Relaxed structures: BiSbTe4

In BiSbTe4, every Bi atom was replaced by Y or La. Each began in the structure of BiSbTe4, and the atoms and the lattice relaxed within its symmetry.

YSbTe4 (P-6m2), held on the lattice of BiSbTe4, relaxed in PBE+D3(BJ) (GPAW):
{"group": "P-6m2", "cell": {"a": 4.053, "c": 13.01}, "sites": [["Sb", "1a", 0, 0, 0], ["Te", "2g", 0, 0, 0.3546], ["Te", "2h", "1/3", "2/3", 0.1531], ["Y", "1d", "1/3", "2/3", 0.5]]}
